Fe2IrZn (P4/mmm)

The starting structure is a calculated one from the Alexandria database (agm003178306).

We optimised the atoms and lattice with plane-wave r2SCAN in our DFT code, keeping the symmetry. We then ran PBEsol+SOC (VASP) on the result. For comparison we relaxed it with the hybrid HSE06 (our DFT code) and PBEsol (our DFT code).

Computing times, on virtual CPUs of a shared Intel Xeon server
Method | k-points | One run
r2SCAN (our DFT code) | 11×11×10 | 2.3 min on 2 CPUs
r2SCAN (GPAW) | 11×11×10 | not given
PBEsol (our DFT code) | 11×11×10 | 2.1 min on 1 CPU
PBEsol+SOC (VASP) | 11×11×10 | not given
r2SCAN (our DFT code, second run) | 11×11×10 | 1.7 min on 4 CPUs
HSE06 (our DFT code) | 9×9×8 | 97 s on 6 CPUs
RPA@PBEsol (VASP) | n/a | not given
PBEsol+DMFT (w2dynamics) | 16×16×16 | not given
One run is the wall time to compute the 4-atom cell from scratch, at fixed geometry with those k-points, plus any analysis of its bands, orbitals and charges, which differs between methods. The RPA's time for a cell covers about twenty starts of its program, on the primitive cell and several k-meshes, which count as one run. DMFT's k-points and times are for primitive cells, which can have fewer atoms, and one run covers its bands and all the iterations of its loop.

r2SCAN tends to overstate a metal's moments. The Fermi velocity is from interpolated bands, which at times puts it 10 to 20% too low. HSE06 tends to make a metal's bands too wide and its moments too large, so a GGA is often nearer to measurement. The density of states is a broadened average over interpolated bands, and can be 20% or more from the value at the Fermi level itself. Bulk Fe2IrZn was computed with parallel spins. At its relaxed geometry under PBEsol, the lower of two antiparallel starts ends within 15 meV per magnetic atom, so the true order is left open.

Property | r2SCAN | HSE06 | PBEsol | PBEsol+SOC
Formation energy (eV/atom) | −0.141 | −0.225 | −0.023 | n/a
Spin moment per atom (μB) | 1.61 | 1.66 | 1.47 | 1.48
Volume per atom (Å³) | 13.00 | 13.27 | 12.56 | n/a
Bulk modulus (GPa) | n/a | n/a | 207 | n/a
Density of states at E_F (states/eV per atom) | 0.44 | 0.29 | 0.67 | 0.66
Shear modulus (GPa) | n/a | n/a | 83 | n/a
Highest phonon at Γ (cm⁻¹) | 270 | 268 | 265 | n/a
Mean Fermi velocity (10⁵ m/s) | 4.9 | n/a | 3.9 | n/a

It has no band gap in r2SCAN, and the states at the Fermi level are mainly Fe d and Ir d. It has none in HSE06 either. Dynamical mean-field theory (PBEsol+DMFT in w2dynamics; U = 6.6 eV and J = 0.82 eV on Fe d) describes the paramagnet at 600 K. Such results depend on U and J. The paramagnet is a metal whose carriers scatter strongly off the large moments of Fe, so no mass enhancement is given. It has unscreened d moments of up to 2.3 μB.

At 0 K, r2SCAN finds no imaginary vibration at the zone centre, though the machine-learned potential SevenNet-0 finds it unstable against strain. The RPA's numerical error is about 5 meV per atom in a crystal with a clear gap and 15 in one without (40 in a magnetic metal), or at times three times that, so it doesn't resolve smaller differences. Its formation energies count from magnetic elements whose own energies can be 0.1 to 0.2 eV per atom off. In RPA@PBEsol (VASP), at the r2SCAN geometry and so with some strain energy, this crystal's formation energy from the elements is −0.126 eV/atom.

The crystal is tetragonal (P4/mmm). Its primitive cell in extended XYZ format, in Å:
4
Lattice="3.6638 0 0 0 3.6638 0 0 0 3.8725" pbc="T T T"
Fe 0 1.832 1.936
Fe 1.832 0 1.936
Zn 1.832 1.832 0
Ir 0 0 0